Relaxed structures: MnFePtNi

In MnFePtNi, every Ni atom was replaced by Co or Pd. Each began in the structure of MnFePtNi, and the atoms and the lattice relaxed within its symmetry.

MnFePtPd (Pmmm), held on the lattice of MnFePtNi, spin-polarized, relaxed in PBEsol (VASP):
{"group": "Pmmm", "cell": {"a": 3.622, "b": 3.627, "c": 3.674}, "sites": [["Fe", "1a", 0, 0, 0], ["Mn", "1f", 0.5, 0.5, 0], ["Pd", "1d", 0.5, 0, 0.5], ["Pt", "1g", 0, 0.5, 0.5]]}
